Relaxed structures: CdHgSSe

A uniaxial stress strained CdHgSSe along [0001]. Positive strain is tensile. Indices refer to the conventional cell of the ordered crystal (P3m1). The atoms and the rest of the lattice relaxed, so that the only stress is the imposed one.

CdHgSSe (P3m1), relaxed in LDA (Quantum ESPRESSO):
{"group": "P3m1", "cell": {"a": 4.187, "c": 6.831}, "sites": [["Cd", "1a", 0, 0, 0.0106], ["Hg", "1b", "1/3", "2/3", 0.4904], ["S", "1a", 0, 0, 0.3771], ["Se", "1b", "1/3", "2/3", 0.8759]]}

CdHgSSe (P3m1), relaxed in PBEsol+D3 (SIESTA):
{"group": "P3m1", "cell": {"a": 4.206, "c": 6.676}, "sites": [["Cd", "1a", 0, 0, 0.0094], ["Hg", "1b", "1/3", "2/3", 0.482], ["S", "1a", 0, 0, 0.3843], ["Se", "1b", "1/3", "2/3", 0.8783]]}

CdHgSSe (P3m1), -1.6% uniaxial strain along [0001], relaxed in PBEsol (VASP):
{"group": "P3m1", "cell": {"a": 4.26, "c": 6.801}, "sites": [["Cd", "1a", 0, 0, 0.0084], ["Hg", "1b", "1/3", "2/3", 0.4876], ["S", "1a", 0, 0, 0.3796], ["Se", "1b", "1/3", "2/3", 0.8783]]}

CdHgSSe (P3m1), -1.6% uniaxial strain along [0001], relaxed in PBEsol+D3 (SIESTA):
{"group": "P3m1", "cell": {"a": 4.228, "c": 6.574}, "sites": [["Cd", "1a", 0, 0, 0.0068], ["Hg", "1b", "1/3", "2/3", 0.4787], ["S", "1a", 0, 0, 0.3873], ["Se", "1b", "1/3", "2/3", 0.8812]]}

CdHgSSe (P3m1), -0.8% uniaxial strain along [0001], relaxed in PBEsol (VASP):
{"group": "P3m1", "cell": {"a": 4.248, "c": 6.856}, "sites": [["Cd", "1a", 0, 0, 0.0095], ["Hg", "1b", "1/3", "2/3", 0.4891], ["S", "1a", 0, 0, 0.3783], ["Se", "1b", "1/3", "2/3", 0.8771]]}

CdHgSSe (P3m1), -0.8% uniaxial strain along [0001], relaxed in PBEsol+D3 (SIESTA):
{"group": "P3m1", "cell": {"a": 4.217, "c": 6.627}, "sites": [["Cd", "1a", 0, 0, 0.0082], ["Hg", "1b", "1/3", "2/3", 0.4805], ["S", "1a", 0, 0, 0.3857], ["Se", "1b", "1/3", "2/3", 0.8797]]}

CdHgSSe (P3m1), +0.8% uniaxial strain along [0001], relaxed in PBEsol (VASP):
{"group": "P3m1", "cell": {"a": 4.227, "c": 6.967}, "sites": [["Cd", "1a", 0, 0, 0.0116], ["Hg", "1b", "1/3", "2/3", 0.4919], ["S", "1a", 0, 0, 0.3758], ["Se", "1b", "1/3", "2/3", 0.8747]]}

CdHgSSe (P3m1), +0.8% uniaxial strain along [0001], relaxed in PBEsol+D3 (SIESTA):
{"group": "P3m1", "cell": {"a": 4.193, "c": 6.734}, "sites": [["Cd", "1a", 0, 0, 0.0109], ["Hg", "1b", "1/3", "2/3", 0.4838], ["S", "1a", 0, 0, 0.3826], ["Se", "1b", "1/3", "2/3", 0.8767]]}

CdHgSSe (P3m1), +1.6% uniaxial strain along [0001], relaxed in PBEsol (VASP):
{"group": "P3m1", "cell": {"a": 4.216, "c": 7.022}, "sites": [["Cd", "1a", 0, 0, 0.0126], ["Hg", "1b", "1/3", "2/3", 0.4932], ["S", "1a", 0, 0, 0.3746], ["Se", "1b", "1/3", "2/3", 0.8736]]}

CdHgSSe (P3m1), +1.6% uniaxial strain along [0001], relaxed in LDA (Quantum ESPRESSO):
{"group": "P3m1", "cell": {"a": 4.165, "c": 6.94}, "sites": [["Cd", "1a", 0, 0, 0.0128], ["Hg", "1b", "1/3", "2/3", 0.4933], ["S", "1a", 0, 0, 0.3744], ["Se", "1b", "1/3", "2/3", 0.8735]]}

CdHgSSe (P3m1), +1.6% uniaxial strain along [0001], relaxed in r2SCAN (VASP):
{"group": "P3m1", "cell": {"a": 4.252, "c": 7.077}, "sites": [["Cd", "1a", 0, 0, 0.0117], ["Hg", "1b", "1/3", "2/3", 0.4941], ["S", "1a", 0, 0, 0.374], ["Se", "1b", "1/3", "2/3", 0.8742]]}

CdHgSSe (P3m1), +1.6% uniaxial strain along [0001], relaxed in PBEsol+D3 (SIESTA):
{"group": "P3m1", "cell": {"a": 4.181, "c": 6.788}, "sites": [["Cd", "1a", 0, 0, 0.0121], ["Hg", "1b", "1/3", "2/3", 0.4856], ["S", "1a", 0, 0, 0.381], ["Se", "1b", "1/3", "2/3", 0.8753]]}

CdHgSSe (P3m1), +1.6% uniaxial strain along [0001], other dimensions held, relaxed in PBEsol (VASP):
{"group": "P3m1", "cell": {"a": 4.238, "c": 7.022}, "sites": [["Cd", "1a", 0, 0, 0.012], ["Hg", "1b", "1/3", "2/3", 0.4926], ["S", "1a", 0, 0, 0.3751], ["Se", "1b", "1/3", "2/3", 0.8743]]}

CdHgSSe (P3m1), +1.6% uniaxial strain along [0001], other dimensions held, relaxed in PBEsol+D3 (SIESTA):
{"group": "P3m1", "cell": {"a": 4.205, "c": 6.788}, "sites": [["Cd", "1a", 0, 0, 0.0114], ["Hg", "1b", "1/3", "2/3", 0.4848], ["S", "1a", 0, 0, 0.3817], ["Se", "1b", "1/3", "2/3", 0.8761]]}
